Trigonal BaNb2V2O11 from first principles

The starting structure is Materials Project mp-1188841.

VASP relaxed the atoms and the lattice in PBE+U, with PBE PAW potentials (O, V_pv, Nb_pv, Ba_sv_GW), a 520 eV cutoff, Gaussian smearing of 0.05 eV, U = 3.25 eV on V d and 5×5×5 k-points along the computed cell's own vectors. r2SCAN was run once at that geometry, with no U, from the same starting spins. The spins are collinear and spin–orbit coupling is left out, so no moment has an orbital part. An atom's moment is the part within a sphere round it, so the atoms' moments needn't add up to the cell's.

Computing times, on virtual CPUs of a shared Intel Xeon server
Method | k-points | Work | Runs | Total CPU time
PBE+U (VASP) | 5×5×5 | 1 cell of 16 atoms, relaxed | 3 | 50 min
r2SCAN (VASP) | 5×5×5 | 1 cell of 16 atoms, fixed geometry | 1 | 41 min
A total includes any relaxation, mostly from another method's geometry, and further runs for band edges, spin states, other properties or references, whose cells and meshes can differ.

The PBE+U formation energy is against the pure elements, each relaxed by the same method but with no U on V. It includes the fitted corrections of Wang et al. (2021) that the Materials Project uses: −0.687 eV for each O and −1.700 eV for each V. In a test on known compounds, such values lay typically 0.05 eV per atom from measured enthalpies, and over 0.18 in one case of ten. It doesn't show whether the crystal is stable against other compounds.

Net spin moment of the 16-atom cell: PBE+U gives 0.00 μB, r2SCAN gives 0.00 μB
Formation energy: PBE+U gives −2.878 eV/atom
Volume: PBE+U gives 16.44 Å³ per atom

In PBE+U the state given has no atom with a moment of 0.1 μB or more, and a gap at the computed k-points. Its spins started with sizes of 3 μB on V and 0.6 μB on Nb. The crystal was first relaxed from a start with parallel spins, and one other pattern of signs was then tried at that geometry. That ended with much the same moments as the first. An order that wasn't tried may lie lower. The relaxation kept the symmetry of the atoms and their starting spins. Any distortions of under 0.02 Å were then averaged out.

The crystal is trigonal, R-3m (No. 166, hexagonal axes), with a = 5.650 Å, c = 28.543 Å. These and the sites are of the conventional cell, and the computed one has 16 atoms.

Element | Site | Position | Spin moment in PBE+U (μB) | Spin moment in r2SCAN (μB)
O | 9d | 0, 1/2, 1/2 | 0.00 | 0.00
O | 18h | 0.1608, 0.3217, 0.0827 | 0.00 | 0.00
O | 6c | 0, 0, 0.3393 | 0.00 | 0.00
V | 6c | 0, 0, 0.3980 | 0.00 | 0.00
Nb | 6c | 0, 0, 0.1304 | 0.00 | 0.00
Ba | 3a | 0, 0, 0 | 0.00 | 0.00